Relaxed structures: CdHgS2

The amount of Bi in CdHgS2 was varied, by putting it in place of one Cd atom (site 2 of 2) in cells of 32 and 16 atoms. In each cell the atoms and the lattice relaxed.

CdHgS2 (Cm), relaxed in rev-vdW-DF2 (CP2K):
{"group": "Cm", "cell": {"a": 15.578, "b": 4.223, "c": 7.29, "beta": 117.75}, "sites": [["Cd", "2a", 0.25, 0, 0.9182], ["Cd", "2a", 0.4991, 0.5, 0.3326], ["Hg", "2a", 0.0001, 0.5, 0.833], ["Hg", "2a", 0.2492, 0.5, 0.4155], ["S", "2a", 0.0606, 0.5, 0.2298], ["S", "2a", 0.0631, 0, 0.7274], ["S", "2a", 0.3117, 0, 0.6464], ["S", "2a", 0.3121, 0.5, 0.1431]]}

Bi substituting for Cd (site 2 of 2) in CdHgS2 (Cm), 12.5% Bi, relaxed in PBEsol (VASP):
32
Lattice="3.3781 -4.1806 -6.3732 3.3781 4.1806 -6.3732 12.0817 4.1806 6.4633" pbc="T T T"
Hg 8.78 0 -9.07
Cd 12.242 2.086 -8.441
S 6.935 0 -7.215
Cd 7.001 -2.126 -5.798
Cd 7.001 2.126 -5.798
Cd 14.638 4.181 -5.836
Hg 10.485 0 -5.268
Hg 10.55 4.181 -5.251
Hg 2.86 -2.014 -5.236
Hg 2.86 2.014 -5.236
S 16.952 4.181 -4.732
S 9.217 2.105 -4.578
S 5.117 -2.068 -4.096
S 5.117 2.068 -4.096
S 12.832 4.181 -4.061
Hg 5.352 0 -2.584
Hg 12.903 2.069 -2.642
Hg 12.903 6.292 -2.642
Cd 1.181 0 -2.107
Cd 8.864 2.095 -2.068
Bi 16.591 4.181 -2.054
S 7.603 0 -1.398
S 15.19 1.993 -1.354
S 7.59 4.181 -1.406
S 15.19 6.368 -1.354
S 3.4 0 -0.9
S 11.101 2.102 -0.851
S 11.101 6.259 -0.851
Cd 11.288 4.181 0.582
S 5.839 2.076 1.795
S 13.511 4.181 1.835
S 9.41 4.181 2.281

Bi substituting for Cd (site 2 of 2) in CdHgS2 (Cm), 12.5% Bi, relaxed in rev-vdW-DF2 (CP2K):
32
Lattice="3.4333 -4.2508 -6.4879 3.4333 4.2508 -6.4879 12.3197 4.2508 6.6011" pbc="T T T"
Hg 8.926 0 -9.236
Bi 4.596 0 -8.686
Cd 12.456 2.116 -8.586
S 7.046 0 -7.342
Cd 7.132 -2.162 -5.894
Cd 7.132 2.162 -5.894
Cd 14.912 4.251 -5.937
Hg 10.683 0 -5.351
Hg 2.921 -2.036 -5.327
Hg 2.921 2.036 -5.327
Hg 10.759 4.251 -5.329
S 17.273 4.251 -4.823
S 9.384 2.141 -4.652
S 5.211 -2.095 -4.164
S 5.211 2.095 -4.164
S 13.08 4.251 -4.124
Hg 13.129 2.103 -2.674
Hg 13.129 6.399 -2.674
Hg 5.453 0 -2.601
Cd 1.194 0 -2.127
Cd 9.022 2.134 -2.098
S 7.748 0 -1.412
S 15.47 2.035 -1.357
S 7.718 4.251 -1.428
S 15.47 6.466 -1.357
S 3.456 0 -0.905
S 11.299 2.141 -0.853
S 11.299 6.36 -0.853
Cd 11.518 4.251 0.611
S 5.951 2.11 1.836
S 13.766 4.251 1.904
S 9.596 4.251 2.331

Bi substituting for Cd (site 2 of 2) in CdHgS2 (Cm), 25% Bi, relaxed in PBEsol (VASP):
16
Lattice="7.8843 2.0794 -0.0606 4.3709 -2.1524 6.1563 3.5463 -4.2077 -6.1837" pbc="T T T"
S 9.45 -2.118 -4.158
Hg 5.433 -4.266 -2.94
S 7.582 0.203 -1.553
S 7.654 -4.425 -1.512
Bi 9.012 -2.122 -1.366
S 11.708 -2.236 -0.969
S 3.54 -0.006 -0.893
Cd 3.818 -2.155 0.458
Cd 11.701 -4.288 0.556
Hg 7.134 0.154 0.949
Hg 7.15 -4.387 0.991
S 6.067 -2.118 1.59
S 9.603 -0.118 1.845
S 9.594 -4.228 1.973
Hg 9.638 -2.118 3.4
Cd 5.67 -2.134 4.084

Bi substituting for Cd (site 2 of 2) in CdHgS2 (Cm), 25% Bi, relaxed in rev-vdW-DF2 (CP2K):
16
Lattice="8.03 2.1184 -0.0598 4.4516 -2.1875 6.245 3.6075 -4.275 -6.2693" pbc="T T T"
S 9.604 -2.154 -4.147
Hg 5.498 -4.318 -3.003
S 7.783 -4.513 -1.557
S 7.729 0.206 -1.608
Bi 9.158 -2.167 -1.307
S 11.923 -2.273 -0.963
S 3.609 -0.008 -0.884
Cd 3.945 -2.195 0.494
Cd 11.928 -4.358 0.599
Hg 7.257 0.23 0.929
Hg 7.229 -4.519 0.977
S 6.245 -2.141 1.598
S 9.791 -0.108 1.852
S 9.746 -4.282 1.982
Hg 9.782 -2.132 3.441
Cd 5.797 -2.175 4.126
